Na2YLiI5Br (P1)

Na2YLiI5Br was derived from Na2YAgI6 (R3) by replacing 16.7% of the I by Br in an ordered pattern, then replacing Ag by Li.

Structure relaxed by HSE06 in our DFT code. Relaxed separately: r2SCAN (our DFT code) and the machine-learned potential PET-OMat-S.

Computing times, on virtual CPUs of a shared AMD EPYC server
Method | k-points | One run
HSE06 (our DFT code) | 2×2×2 | 62 s on 1 CPU
r2SCAN (our DFT code) | 4×4×4 | 2.5 min on 1 CPU
r2SCAN+D3(BJ)-ATM (our DFT code) | 4×4×4 | 91 s on 1 CPU
TM (VASP) | 4×4×4 | not given
revM06 (VASP) | 2×2×2 | not given
PET-OMat-S | n/a | under 1 s on 1 CPU
One run is the wall time to compute the 10-atom cell from scratch, at fixed geometry with those k-points, plus any analysis of its bands, orbitals and charges, which differs between methods. Semilocal runs correct the energies, forces and stresses of HSE06 (our DFT code) for a coarse k-mesh, and a single run's time leaves them out.

An atom moved by 1.4 Å as the cell relaxed, so its bonds may not be those that it was built with. Spin-orbit coupling is left out of the properties listed below, though the crystal holds I. The formation energy's elemental references include the Br2 molecule and the I2 molecule. The HSE06 k-mesh is coarse, which can put its gap about 0.05 eV off.

{"space_group": "P1 (No. 1)", "abc_angstrom": [7.564, 7.583, 8.616], "angles": [65.17, 66.65, 60.47], "sites": [["Na", "1a", 0.0313, 0.0049, 0.9811], ["Na", "1a", 0.5048, 0.5196, 0.4596], ["Y", "1a", 0.1799, 0.1768, 0.4505], ["Li", "1a", 0.8416, 0.8412, 0.488], ["Br", "1a", 0.2092, 0.9283, 0.2689], ["I", "1a", 0.5827, 0.2373, 0.231], ["I", "1a", 0.9269, 0.5907, 0.2282], ["I", "1a", 0.7932, 0.0916, 0.6946], ["I", "1a", 0.4371, 0.789, 0.6942], ["I", "1a", 0.0975, 0.4249, 0.6917]]}

At 0 K, HSE06 finds no imaginary vibration at the zone centre.

Property | HSE06 | r2SCAN | PET-OMat-S
Band gap (eV) | 4.41 | 3.77 | n/a
Formation energy (eV/atom) | −1.620 | −1.726 | −1.510
Volume per atom (Å³) | 37.88 | 37.11 | 38.57
Bulk modulus (GPa) | n/a | n/a | 10

In HSE06 the gap is indirect. revM06 typically makes a semiconductor's gap 1.3 eV too wide. The hybrid revM06 in the program VASP disagrees on the band gap, giving 6.11 eV.